Relaxed structures: HfS2

In HfS2, a fraction x of the Hf atoms was replaced by Ti. Every composition used one cell of 12 atoms with 4 of these sites, and the atoms and the lattice relaxed.

Hf3TiS8 (P-3m1), relaxed in PBE+D3(BJ) (VASP):
{"group": "P-3m1", "cell": {"a": 7.089, "c": 5.695}, "sites": [["Hf", "3e", 0, 0.5, 0], ["S", "2d", "1/3", "2/3", 0.7407], ["S", "6i", 0.1614, 0.3229, 0.2522], ["Ti", "1a", 0, 0, 0]]}
